Relaxed structures: CdGeSb2Se5

Biaxial strain was applied to CdGeSb2Se5 in the (0001) plane. Positive strain is tensile. Indices refer to the conventional cell of the ordered crystal (P3m1). The atoms and the rest of the lattice relaxed, so that the only stress is the imposed one.

CdGeSb2Se5 (P3m1), relaxed in rev-vdW-DF2 (Quantum ESPRESSO):
{"group": "P3m1", "cell": {"a": 4.06, "c": 15.938}, "sites": [["Cd", "1c", "2/3", "1/3", 0.1012], ["Ge", "1b", "1/3", "2/3", 0.8971], ["Sb", "1a", 0, 0, 0.3205], ["Sb", "1a", 0, 0, 0.6802], ["Se", "1a", 0, 0, 0.9997], ["Se", "1b", "1/3", "2/3", 0.2011], ["Se", "1b", "1/3", "2/3", 0.5827], ["Se", "1c", "2/3", "1/3", 0.4175], ["Se", "1c", "2/3", "1/3", 0.8]]}

CdGeSb2Se5 (P3m1), -1% biaxial strain in the (0001) plane, relaxed in rev-vdW-DF2 (Quantum ESPRESSO):
{"group": "P3m1", "cell": {"a": 4.02, "c": 16.106}, "sites": [["Cd", "1c", "2/3", "1/3", 0.1011], ["Ge", "1b", "1/3", "2/3", 0.8972], ["Sb", "1a", 0, 0, 0.3203], ["Sb", "1a", 0, 0, 0.6805], ["Se", "1a", 0, 0, 0.9994], ["Se", "1b", "1/3", "2/3", 0.201], ["Se", "1b", "1/3", "2/3", 0.583], ["Se", "1c", "2/3", "1/3", 0.4176], ["Se", "1c", "2/3", "1/3", 0.8]]}

CdGeSb2Se5 (P3m1), -0.5% biaxial strain in the (0001) plane, relaxed in rev-vdW-DF2 (Quantum ESPRESSO):
{"group": "P3m1", "cell": {"a": 4.04, "c": 16.021}, "sites": [["Cd", "1c", "2/3", "1/3", 0.1012], ["Ge", "1b", "1/3", "2/3", 0.8971], ["Sb", "1a", 0, 0, 0.3204], ["Sb", "1a", 0, 0, 0.6803], ["Se", "1a", 0, 0, 0.9996], ["Se", "1b", "1/3", "2/3", 0.2011], ["Se", "1b", "1/3", "2/3", 0.5828], ["Se", "1c", "2/3", "1/3", 0.4176], ["Se", "1c", "2/3", "1/3", 0.7999]]}

CdGeSb2Se5 (P3m1), +0.5% biaxial strain in the (0001) plane, relaxed in rev-vdW-DF2 (Quantum ESPRESSO):
{"group": "P3m1", "cell": {"a": 4.081, "c": 15.847}, "sites": [["Cd", "1c", "2/3", "1/3", 0.1012], ["Ge", "1b", "1/3", "2/3", 0.8971], ["Sb", "1a", 0, 0, 0.3206], ["Sb", "1a", 0, 0, 0.6801], ["Se", "1a", 0, 0, 0.9998], ["Se", "1b", "1/3", "2/3", 0.2011], ["Se", "1b", "1/3", "2/3", 0.5827], ["Se", "1c", "2/3", "1/3", 0.4176], ["Se", "1c", "2/3", "1/3", 0.7999]]}

CdGeSb2Se5 (P3m1), +1% biaxial strain in the (0001) plane, relaxed in rev-vdW-DF2 (Quantum ESPRESSO):
{"group": "P3m1", "cell": {"a": 4.101, "c": 15.764}, "sites": [["Cd", "1c", "2/3", "1/3", 0.1014], ["Ge", "1b", "1/3", "2/3", 0.897], ["Sb", "1a", 0, 0, 0.3209], ["Sb", "1a", 0, 0, 0.6796], ["Se", "1a", 0, 0, 0], ["Se", "1b", "1/3", "2/3", 0.2012], ["Se", "1b", "1/3", "2/3", 0.5823], ["Se", "1c", "2/3", "1/3", 0.4178], ["Se", "1c", "2/3", "1/3", 0.7998]]}

CdGeSb2Se5 (P3m1), +1% biaxial strain in the (0001) plane, other dimensions held, relaxed in rev-vdW-DF2 (Quantum ESPRESSO):
{"group": "P3m1", "cell": {"a": 4.101, "c": 15.937}, "sites": [["Cd", "1c", "2/3", "1/3", 0.1008], ["Ge", "1b", "1/3", "2/3", 0.8976], ["Sb", "1a", 0, 0, 0.3191], ["Sb", "1a", 0, 0, 0.6815], ["Se", "1a", 0, 0, 0], ["Se", "1b", "1/3", "2/3", 0.2], ["Se", "1b", "1/3", "2/3", 0.585], ["Se", "1c", "2/3", "1/3", 0.4151], ["Se", "1c", "2/3", "1/3", 0.8009]]}
